Crystal record: Mg17Gd2Tc4 (I-42m)

The starting structure is that of Mg17Ce2Ru4 (I-42m), with Ce replaced by Gd, and Ru replaced by Tc.

Method
VASP relaxed the atoms and the lattice in PBE+U, with PBE PAW potentials (Mg, Tc_pv, Gd), a 520 eV cutoff, Gaussian smearing of 0.1 eV, U = 6 eV on Gd f and 4×4×4 k-points along the computed cell's own vectors. The spins are collinear and spin–orbit coupling is left out, so no moment has an orbital part. An atom's moment is the part within a sphere round it, so the atoms' moments needn't add up to the cell's. In a test, a search of spin orders like the one below ended with antiparallel spins for three in four known antiferromagnets, and with parallel ones for seven in eight ferromagnets.

Computing times, on virtual CPUs of a shared server
Method | k-points | Work | Runs | Total CPU time
PBE+U (VASP) | 4×4×4 | 1 cell of 23 atoms, relaxed | 6 | 12 h
A total includes any relaxation, mostly from another method's geometry, and further runs for band edges, spin states, other properties or references, whose cells and meshes can differ.

A machine-learned potential finds that the relaxed structure, once disturbed, distorts and gains about 14 meV per atom or more. The PBE+U formation energy is against the pure elements, each relaxed by the same method, and has no fitted corrections. In a test on known compounds, such values lay typically 0.05 eV per atom from measured enthalpies, and over 0.18 in one case of ten.

Results
Net spin moment of the 23-atom cell: PBE+U gives 14.23 μB
Formation energy: PBE+U gives 0.119 eV/atom
Volume: PBE+U gives 22.37 Å³ per atom

In PBE+U the state given has parallel spins, and no gap or one of under 0.1 eV. Its spins started with sizes of 7 μB on Gd. The crystal was first relaxed from a start with parallel spins, and one other pattern of signs was then tried at that geometry. The first state is the one given. The other had antiparallel spins that cancel, and lay 11 meV per atom of Gd above it. An order that wasn't tried may lie lower. The relaxation kept the symmetry of the atoms and their starting spins. Any distortions of under 0.02 Å were then averaged out.

As the formation energy is positive, the crystal is unstable against its elements in this method.

Structure
The crystal is tetragonal (I-42m). Its 23-atom cell in fractional coordinates:
a, b, c = 8.744, 8.744, 8.744 Å; α, β, γ = 109.88°, 109.88°, 108.65°
Mg 0 0 0
Mg 0.8051 0.5 0.3051
Mg 0.1949 0.5 0.6949
Mg 0.5 0.1949 0.6949
Mg 0.5 0.8051 0.3051
Mg 0.2884 0.2884 0.4386
Mg 0.8499 0.8499 0.5614
Mg 0.1501 0.7116 0
Mg 0.7116 0.1501 0
Mg 0.0993 0.8525 0.3419
Mg 0.5107 0.7574 0.6581
Mg 0.4893 0.1475 0.2467
Mg 0.9007 0.2426 0.7533
Mg 0.2426 0.9007 0.7533
Mg 0.1475 0.4893 0.2467
Mg 0.8525 0.0993 0.3419
Mg 0.7574 0.5107 0.6581
Tc 0.147 0.147 0.6314
Tc 0.5156 0.5156 0.3686
Tc 0.4844 0.853 0
Tc 0.853 0.4844 0
Gd 0.6674 0.6674 0
Gd 0.3326 0.3326 0

Spin moments in μB, in the same order of atoms:
PBE+U: 0.00 0.00 0.00 0.00 0.00 0.00 0.00 0.00 0.00 0.00 0.00 0.00 0.00 0.00 0.00 0.00 0.00 −0.11 −0.11 −0.11 −0.11 6.95 6.95